Relaxed structures: PbZrS2F2

Sheets with different numbers of (001) layers were taken from layered PbZrS2F2, stacked as in the bulk. Indices refer to the conventional cell of the ordered crystal (P4mm). Each sheet stands free in vacuum, and its atoms and in-plane lattice relaxed.

PbZrS2F2 (P4mm), relaxed in PBE+D3(BJ) (GPAW):
{"group": "P4mm", "cell": {"a": 3.693, "c": 7.428}, "sites": [["F", "2c", 0, 0.5, 0.9418], ["Pb", "1b", 0.5, 0.5, 0.2732], ["S", "1a", 0, 0, 0.4216], ["S", "1b", 0.5, 0.5, 0.6444], ["Zr", "1a", 0, 0, 0.7771]]}

A sheet of PbZrS2F2 (P4mm), 1 layer, relaxed in PBE+D3(BJ) (GPAW):
6
Lattice="3.6991 0 0 0 3.6991 0 0 0 17.9472" pbc="T T F"
Pb 1.85 1.85 6.555
S 0 0 7.569
S 1.85 1.85 9.227
Zr 0 0 10.306
F 1.85 0 11.408
F 0 1.85 11.408

A sheet of PbZrS2F2 (P4mm), 2 layers, relaxed in PBE+D3(BJ) (GPAW):
12
Lattice="3.7004 0 0 0 3.7004 0 0 0 25.3878" pbc="T T F"
Pb 1.85 1.85 6.355
S 0 0 7.366
S 1.85 1.85 9.029
Zr 0 0 10.086
F 1.85 0 11.206
F 0 1.85 11.206
Pb 1.85 1.85 14.193
S 0 0 15.211
S 1.85 1.85 16.877
Zr 0 0 17.952
F 1.85 0 19.053
F 0 1.85 19.053

A sheet of PbZrS2F2 (P4mm), 3 layers, relaxed in PBE+D3(BJ) (GPAW):
18
Lattice="3.6948 0 0 0 3.6948 0 0 0 32.8285" pbc="T T F"
Pb 1.847 1.847 6.336
S 0 0 7.38
S 1.847 1.847 9.033
Zr 0 0 10.068
F 1.847 0 11.228
F 0 1.847 11.228
Pb 1.847 1.847 13.967
S 0 0 15.022
S 1.847 1.847 16.676
Zr 0 0 17.702
F 1.847 0 18.869
F 0 1.847 18.869
Pb 1.847 1.847 21.604
S 0 0 22.647
S 1.847 1.847 24.318
Zr 0 0 25.397
F 1.847 0 26.501
F 0 1.847 26.501
